Computed properties of PtNi2In (I-4m2)

This crystal was modelled from PtNi2Ga (I-4m2) by replacing Ga by In.

VASP relaxed the cell in r2SCAN, with PBE PAW potentials (Ni, In_d, Pt), a 500 eV cutoff, Gaussian smearing of 0.1 eV. A copy was also relaxed with the machine-learned potential MACE-MPA-0.

Computing times, on virtual CPUs of a shared Intel Xeon server
Method | k-points | One run
r2SCAN (VASP) | 14×14×14 | not given
r2SCAN (GPAW) | 14×14×14 | 7.5 min on 8 CPUs
r2SCAN+rVV10 (VASP) | 14×14×14 | not given
MS-PBEl (VASP) | 14×14×14 | not given
MACE-MPA-0 | n/a | under 1 s on 1 CPU
One run is the wall time to compute the 4-atom cell from scratch, at fixed geometry with those k-points, plus any analysis of its bands, orbitals and charges, which differs between methods.

The properties listed below are for a state with no moment on Ni. The Fermi velocity is from interpolated bands, which at times puts it 10 to 20% too low. The density of states is a broadened average over interpolated bands, and can be 20% or more from the value at the Fermi level itself.

data_PtNi2In
_symmetry_space_group_name_H-M 'I-4m2'
_symmetry_Int_Tables_number 119
_cell_length_a 3.839
_cell_length_b 3.839
_cell_length_c 7.591
_cell_angle_alpha 90
_cell_angle_beta 90
_cell_angle_gamma 90
loop_
_atom_site_label
_atom_site_fract_x
_atom_site_fract_y
_atom_site_fract_z
Ni1 0 0 0
Ni2 0.5 0 0.25
In1 0 0.5 0.25
Pt1 0 0 0.5

Formation energy (eV/atom): r2SCAN gives −0.201, MACE-MPA-0 gives −0.188
Volume per atom (Å³): r2SCAN gives 13.99, MACE-MPA-0 gives 14.32
Bulk modulus (GPa): MACE-MPA-0 gives 164
Density of states at E_F (states/eV per atom): r2SCAN gives 1.25
Mean Fermi velocity (10⁵ m/s): r2SCAN gives 2.4

It has no band gap in r2SCAN, and the states at the Fermi level are mainly Ni d.

At 0 K, MACE-MPA-0 finds no imaginary vibration in a supercell of 32 atoms.